Relaxed structures: In3Ga3P5As

One point defect at a time was put into In3Ga3P5As: P vacancy (site 3 of 5); As-on-Ga antisite (site 2 of 3). The perfect cell has 24 atoms. Its lattice was held, and the atoms relaxed.

In3Ga3P5As (Pm), relaxed in r2SCAN:
{"group": "Pm", "cell": {"a": 6.996, "b": 4.034, "c": 9.933, "beta": 90.03}, "sites": [["As", "1a", 0.9963, 0, 0.7694], ["Ga", "1a", 0.9985, 0, 0.0133], ["Ga", "1b", 0.5025, 0.5, 0.999], ["Ga", "1b", 0.8332, 0.5, 0.328], ["In", "1a", 0.3345, 0, 0.3253], ["In", "1a", 0.6634, 0, 0.6625], ["In", "1b", 0.1689, 0.5, 0.6678], ["P", "1a", 0.3358, 0, 0.0698], ["P", "1a", 0.6808, 0, 0.4062], ["P", "1b", 0.1519, 0.5, 0.4114], ["P", "1b", 0.5022, 0.5, 0.7601], ["P", "1b", 0.832, 0.5, 0.0874]]}

In3Ga3P5As (Pm), relaxed in PBEsol:
{"group": "Pm", "cell": {"a": 6.968, "b": 4.021, "c": 9.895, "beta": 90.01}, "sites": [["As", "1a", 0.9962, 0, 0.7694], ["Ga", "1a", 0.9984, 0, 0.0139], ["Ga", "1b", 0.5027, 0.5, 0.9992], ["Ga", "1b", 0.8328, 0.5, 0.3282], ["In", "1a", 0.3346, 0, 0.3252], ["In", "1a", 0.6631, 0, 0.6621], ["In", "1b", 0.1692, 0.5, 0.6675], ["P", "1a", 0.3359, 0, 0.0696], ["P", "1a", 0.6807, 0, 0.4062], ["P", "1b", 0.1522, 0.5, 0.4113], ["P", "1b", 0.5023, 0.5, 0.7599], ["P", "1b", 0.8319, 0.5, 0.0875]]}

A neutral P vacancy (site 3 of 5) in In3Ga3P5As (Pm), 24-atom cell, relaxed in r2SCAN:
23
Lattice="0 -8.0685 0 6.9958 -4.0343 0.0019 0.0027 4.0343 9.9325" pbc="T T T"
Ga 3.346 -5.87 0.001
Ga 3.346 -2.199 0.001
Ga 0.027 0 0.123
Ga 6.912 -8.069 0.332
P 4.658 -4.034 0.769
P 1.158 -6.056 0.921
P 1.158 -2.012 0.921
In 4.832 -8.069 2.631
Ga 1.215 -6.103 3.322
In 4.704 -4.034 3.325
Ga 1.215 -1.966 3.322
P 5.944 -6.12 4.037
P 5.944 -1.949 4.037
P 2.437 0 3.959
P 2.26 -4.034 4.065
In 5.802 -6.054 6.602
In 2.34 -4.034 6.614
In 5.802 -2.014 6.602
In 2.317 0 6.565
As 6.997 -8.069 7.646
P 3.477 -6.056 7.595
P 3.477 -2.012 7.595
As 6.957 -4.034 7.739

A neutral P vacancy (site 3 of 5) in In3Ga3P5As (Pm), 24-atom cell, relaxed in PBEsol:
23
Lattice="0 -8.0421 0 6.9684 -4.021 0.0007 0.001 4.021 9.8948" pbc="T T T"
Ga 3.342 -5.864 0.011
Ga 3.342 -2.179 0.011
Ga 0.029 0 0.13
Ga 6.872 -8.042 0.334
P 4.644 -4.021 0.77
P 1.15 -6.035 0.919
P 1.15 -2.008 0.919
In 4.799 -8.042 2.607
Ga 1.209 -6.083 3.312
In 4.686 -4.021 3.314
Ga 1.209 -1.959 3.312
P 2.436 0 3.942
P 5.912 -6.109 4.013
P 2.25 -4.021 4.048
P 5.912 -1.933 4.013
In 2.315 0 6.542
In 5.777 -6.033 6.568
In 2.331 -4.021 6.585
In 5.777 -2.009 6.568
As 6.967 -8.042 7.615
P 3.464 -6.034 7.566
P 3.464 -2.008 7.566
As 6.932 -4.021 7.707

A neutral As-on-Ga antisite (site 2 of 3) in In3Ga3P5As (Pm), 24-atom cell, spin-polarized, relaxed in r2SCAN:
24
Lattice="0 -8.0685 0 6.9958 -4.0343 0.0019 0.0027 4.0343 9.9325" pbc="T T T"
As 3.466 -6.051 0.007
Ga 0.011 -4.045 0.141
Ga 0.011 0.011 0.141
P 4.695 -8.145 0.689
P 4.695 -3.958 0.689
P 0.986 -6.051 0.946
P 1.177 -2.017 0.857
In 4.649 -8.074 3.227
In 4.649 -4.028 3.227
Ga 1.167 -2.017 3.246
Ga 1.115 -6.051 3.289
P 2.223 -4.038 4.023
P 2.223 0.004 4.023
P 5.929 -6.051 4.066
P 5.903 -2.017 4.127
In 5.827 -6.051 6.613
In 2.372 -4.034 6.566
In 2.372 0 6.566
In 5.883 -2.017 6.655
P 3.498 -6.051 7.533
P 3.539 -2.017 7.508
As 0.055 -4.011 7.651
As 0.055 -0.023 7.651
Ga 3.485 -6.051 9.902

A neutral As-on-Ga antisite (site 2 of 3) in In3Ga3P5As (Pm), 24-atom cell, spin-polarized, relaxed in PBEsol:
24
Lattice="0 -8.0421 0 6.9684 -4.021 0.0007 0.001 4.021 9.8948" pbc="T T T"
As 3.449 -6.032 0.036
Ga 0.014 -4.024 0.138
Ga 0.014 0.003 0.138
P 4.672 -8.12 0.681
P 4.672 -3.943 0.681
P 1.003 -6.032 0.933
P 1.174 -2.011 0.852
In 4.631 -8.047 3.21
In 4.631 -4.016 3.21
Ga 1.167 -2.011 3.234
Ga 1.121 -6.032 3.283
P 5.906 -6.032 4.041
P 2.22 -4.022 4.01
P 2.22 0.001 4.01
P 5.878 -2.011 4.106
In 2.363 -4.019 6.543
In 2.363 -0.002 6.543
In 5.796 -6.032 6.575
In 5.845 -2.011 6.628
P 3.48 -6.032 7.499
P 3.514 -2.011 7.511
As 0.048 -3.996 7.616
As 0.048 -0.025 7.616
Ga 3.463 -6.032 9.861
